Relaxed structures: Ca3Mn2O7

A uniaxial stress strained Ca3Mn2O7 along [001]. Positive strain is tensile. The atoms and the rest of the lattice relaxed, so that the only stress is the imposed one.

Ca3Mn2O7 (Cmcm), spin-polarized, unstable to distortion according to a learned potential, relaxed in PBE (Quantum ESPRESSO):
{"group": "Cmcm", "cell": {"a": 19.162, "b": 5.391, "c": 5.29}, "sites": [["Ca", "4c", 0, 0.2562, 0.25], ["Ca", "8g", 0.1854, 0.2618, 0.25], ["Mn", "8g", 0.0989, 0.2489, 0.75], ["O", "4c", 0, 0.1731, 0.75], ["O", "8e", 0.0827, 0.5, 0], ["O", "8e", 0.114, 0, 0], ["O", "8g", 0.1963, 0.3068, 0.75]]}

Ca3Mn2O7 (Cmcm), -1.2% uniaxial strain along [001], spin-polarized, relaxed in PBE (Quantum ESPRESSO):
{"group": "Cmcm", "cell": {"a": 19.206, "b": 5.41, "c": 5.227}, "sites": [["Ca", "4c", 0, 0.2552, 0.25], ["Ca", "8g", 0.1856, 0.2625, 0.25], ["Mn", "8g", 0.0988, 0.249, 0.75], ["O", "4c", 0, 0.173, 0.75], ["O", "8e", 0.0826, 0.5, 0], ["O", "8e", 0.114, 0, 0], ["O", "8g", 0.1962, 0.3072, 0.75]]}

Ca3Mn2O7 (Cmcm), -2.4% uniaxial strain along [001], spin-polarized, relaxed in PBE (Quantum ESPRESSO):
{"group": "Cmcm", "cell": {"a": 19.25, "b": 5.429, "c": 5.163}, "sites": [["Ca", "4c", 0, 0.2542, 0.25], ["Ca", "8g", 0.1858, 0.2631, 0.25], ["Mn", "8g", 0.0987, 0.249, 0.75], ["O", "4c", 0, 0.1728, 0.75], ["O", "8e", 0.0824, 0.5, 0], ["O", "8e", 0.1141, 0, 0], ["O", "8g", 0.1961, 0.3076, 0.75]]}

Ca3Mn2O7 (Cmcm), -3.6% uniaxial strain along [001], spin-polarized, relaxed in PBE (Quantum ESPRESSO):
{"group": "Cmcm", "cell": {"a": 19.297, "b": 5.45, "c": 5.1}, "sites": [["Ca", "4c", 0, 0.2533, 0.25], ["Ca", "8g", 0.186, 0.2637, 0.25], ["Mn", "8g", 0.0987, 0.2491, 0.75], ["O", "4c", 0, 0.1726, 0.75], ["O", "8e", 0.0823, 0.5, 0], ["O", "8e", 0.1142, 0, 0], ["O", "8g", 0.196, 0.3081, 0.75]]}

Ca3Mn2O7 (Cmcm), -3.6% uniaxial strain along [001], other dimensions held, spin-polarized, relaxed in PBE (Quantum ESPRESSO):
{"group": "Cmcm", "cell": {"a": 19.163, "b": 5.391, "c": 5.1}, "sites": [["Ca", "4c", 0, 0.2537, 0.25], ["Ca", "8g", 0.1862, 0.2627, 0.25], ["Mn", "8g", 0.0988, 0.2492, 0.75], ["O", "4c", 0, 0.173, 0.75], ["O", "8e", 0.0824, 0.5, 0], ["O", "8e", 0.114, 0, 0], ["O", "8g", 0.1965, 0.307, 0.75]]}
